Relaxed structures: MgCdZn2O4

The Mg and Zn atoms of MgCdZn2O4 were arranged in different patterns on the sites that they share. All patterns used one cell of 16 atoms with 6 of these sites, and the atoms and the lattice relaxed.

MgCdZn2O4 (P3m1), P3m1 order with 20% unlike pairs, relaxed in PBE (VASP):
{"group": "P3m1", "cell": {"a": 3.356, "c": 11.003}, "sites": [["Cd", "1c", "2/3", "1/3", 0.0067], ["Mg", "1a", 0, 0, 0.2627], ["O", "1a", 0, 0, 0.4432], ["O", "1a", 0, 0, 0.9173], ["O", "1c", "2/3", "1/3", 0.2108], ["O", "1c", "2/3", "1/3", 0.6821], ["Zn", "1a", 0, 0, 0.7373], ["Zn", "1c", "2/3", "1/3", 0.5005]]}

MgCdZn2O4 (P3m1), P3m1 order with 40% unlike pairs, relaxed in PBE (VASP):
{"group": "P3m1", "cell": {"a": 3.363, "c": 10.962}, "sites": [["Cd", "1a", 0, 0, 0.0054], ["Mg", "1a", 0, 0, 0.4982], ["O", "1a", 0, 0, 0.2108], ["O", "1a", 0, 0, 0.6796], ["O", "1b", "1/3", "2/3", 0.4477], ["O", "1b", "1/3", "2/3", 0.917], ["Zn", "1b", "1/3", "2/3", 0.2657], ["Zn", "1b", "1/3", "2/3", 0.7362]]}

MgCdZn2O4 (P3m1), P3m1 order with 30% unlike pairs, relaxed in PBE (VASP):
{"group": "P3m1", "cell": {"a": 3.362, "c": 21.936}, "sites": [["Cd", "1c", "2/3", "1/3", 0.0025], ["Cd", "1c", "2/3", "1/3", 0.5024], ["Mg", "1a", 0, 0, 0.3677], ["Mg", "1c", "2/3", "1/3", 0.7488], ["O", "1a", 0, 0, 0.2239], ["O", "1a", 0, 0, 0.4577], ["O", "1a", 0, 0, 0.7234], ["O", "1a", 0, 0, 0.9581], ["O", "1c", "2/3", "1/3", 0.105], ["O", "1c", "2/3", "1/3", 0.3422], ["O", "1c", "2/3", "1/3", 0.6049], ["O", "1c", "2/3", "1/3", 0.8394], ["Zn", "1a", 0, 0, 0.1326], ["Zn", "1a", 0, 0, 0.6325], ["Zn", "1a", 0, 0, 0.8679], ["Zn", "1c", "2/3", "1/3", 0.2515]]}

MgCdZn2O4 (P3m1), P3m1 order with 10% unlike pairs, relaxed in PBE (VASP):
{"group": "P3m1", "cell": {"a": 3.358, "c": 21.986}, "sites": [["Cd", "1c", "2/3", "1/3", 0.004], ["Cd", "1c", "2/3", "1/3", 0.5022], ["Mg", "1a", 0, 0, 0.1318], ["Mg", "1c", "2/3", "1/3", 0.249], ["O", "1a", 0, 0, 0.2218], ["O", "1a", 0, 0, 0.4578], ["O", "1a", 0, 0, 0.7232], ["O", "1a", 0, 0, 0.9595], ["O", "1c", "2/3", "1/3", 0.1063], ["O", "1c", "2/3", "1/3", 0.3393], ["O", "1c", "2/3", "1/3", 0.6045], ["O", "1c", "2/3", "1/3", 0.8418], ["Zn", "1a", 0, 0, 0.3677], ["Zn", "1a", 0, 0, 0.632], ["Zn", "1a", 0, 0, 0.8693], ["Zn", "1c", "2/3", "1/3", 0.7507]]}
